Computed properties of CoCuCl6 (R-3)

CoCuCl6 was built from CoCuF6 (R-3) by replacing F by Cl.

Our DFT code relaxed the cell in r2SCAN, with our DFT code's soft PAW datasets, plane waves to 500 eV, Gaussian smearing of 0.1 eV. A copy was also relaxed with the hybrid HSE06 (our DFT code) and PBEsol (our DFT code).

Computing times, on virtual CPUs of a shared AMD EPYC server
Method | k-points | One run
r2SCAN (our DFT code) | 8×8×8 | 3 min on 1 CPU
PBEsol (our DFT code) | 8×8×8 | 1.8 min on 1 CPU
HSE06 (our DFT code) | 8×8×8 | 2 min on 16 CPUs
HSE06 (VASP) | 4×4×4 | not given
One run is the wall time to compute the 8-atom cell from scratch, at fixed geometry with those k-points, plus any analysis of its bands, orbitals and charges, which differs between methods.

A machine-learned potential finds that this structure, once disturbed, distorts and gains at least 23 meV per atom. Bulk CoCuCl6 was computed with parallel spins. At its relaxed geometry under PBEsol, one antiparallel start ends about 35 meV per magnetic atom higher, and no other order was tried.

Band gap (eV): r2SCAN gives 0.02, HSE06 gives 0.83, PBEsol gives 0.00
Formation energy (eV/atom): r2SCAN gives −0.579, HSE06 gives −0.413, PBEsol gives −0.466
Spin moment per atom (μB): r2SCAN gives 0.25, HSE06 gives 0.25, PBEsol gives 0.25
Volume per atom (Å³): r2SCAN gives 19.54, HSE06 gives 19.71, PBEsol gives 18.64
Bulk modulus (GPa): PBEsol gives 42

The r2SCAN gap is so narrow that the bands may be crossed or inverted. Local-orbital BLYP in the program SIESTA disagrees on the volume per atom, giving 21.85 Å³. PBEsol+DMFT in the program w2dynamics has no result, as its self-consistent loop didn't settle.

At 0 K, r2SCAN finds no imaginary vibration at the zone centre.

data_CoCuCl6
_symmetry_space_group_name_H-M 'R-3'
_symmetry_Int_Tables_number 148
_cell_length_a 5.84
_cell_length_b 5.84
_cell_length_c 15.878
_cell_angle_alpha 90
_cell_angle_beta 90
_cell_angle_gamma 120
loop_
_atom_site_label
_atom_site_fract_x
_atom_site_fract_y
_atom_site_fract_z
Cl1 0.0114 0.3548 0.2484
Co1 0 0 0.5
Cu1 0 0 0